Crystal record: Mg2Gd2AlSi4 (Cmce)

The starting structure is that of Nd2Al3Ge4 (Cmce), with Nd replaced by Gd, Ge replaced by Si, and the Al on one of its sites replaced by Mg.

VASP relaxed the atoms and the lattice in PBE+U, with PBE PAW potentials (Mg, Al, Si, Gd), a 520 eV cutoff, Gaussian smearing of 0.1 eV, U = 6 eV on Gd f and 5×5×4 k-points along the computed cell's own vectors. The spins are collinear and spin–orbit coupling is left out, so no moment has an orbital part. An atom's moment is the part within a sphere round it, so the atoms' moments needn't add up to the cell's. In a test, a search of spin orders like the one below ended with antiparallel spins for three in four known antiferromagnets, and with parallel ones for seven in eight ferromagnets.

Computing times, on virtual CPUs of a shared server
Method | k-points | Work | Runs | Total CPU time
PBE+U (VASP) | 5×5×4 | 1 cell of 18 atoms, relaxed | 5 | 7.6 h
A total includes any relaxation, mostly from another method's geometry, and further runs for band edges, spin states, other properties or references, whose cells and meshes can differ.

A machine-learned potential finds that the relaxed structure, once disturbed, distorts and gains about 6 meV per atom or more. The PBE+U formation energy is against the pure elements, each relaxed by the same method, and has no fitted corrections. In a test on known compounds, such values lay typically 0.05 eV per atom from measured enthalpies, and over 0.18 in one case of ten. It doesn't show whether the crystal is stable against other compounds.

Net spin moment of the 18-atom cell: PBE+U gives 28.42 μB
Formation energy: PBE+U gives −0.326 eV/atom
Volume: PBE+U gives 19.67 Å³ per atom

In PBE+U the state given has parallel spins, and no gap or one of under 0.1 eV. Its spins started with sizes of 7 μB on Gd. The crystal was first relaxed from a start with parallel spins, and two other patterns of signs were then tried at that geometry. The first state is the one given. The nearest other had antiparallel spins that cancel, and lay within 1 meV per atom of Gd of it, above or below. So small a difference leaves the true order open. The relaxation kept the symmetry of the atoms and their starting spins. Any distortions of under 0.02 Å were then averaged out.

The crystal is orthorhombic, Cmce (No. 64), with a = 5.832 Å, b = 15.578 Å, c = 7.793 Å. These and the sites are of the conventional cell, and the computed one has 18 atoms.

Element | Site | Position | Spin moment in PBE+U (μB)
Mg | 8e | 1/4, 0.2177, 1/4 | 0.00
Al | 4a | 0, 0, 0 | −0.01
Si | 8e | 1/4, 0.0475, 1/4 | −0.03
Si | 8f | 0, 0.3237, 0.4507 | −0.02
Gd | 8f | 0, 0.3901, 0.0843 | 6.91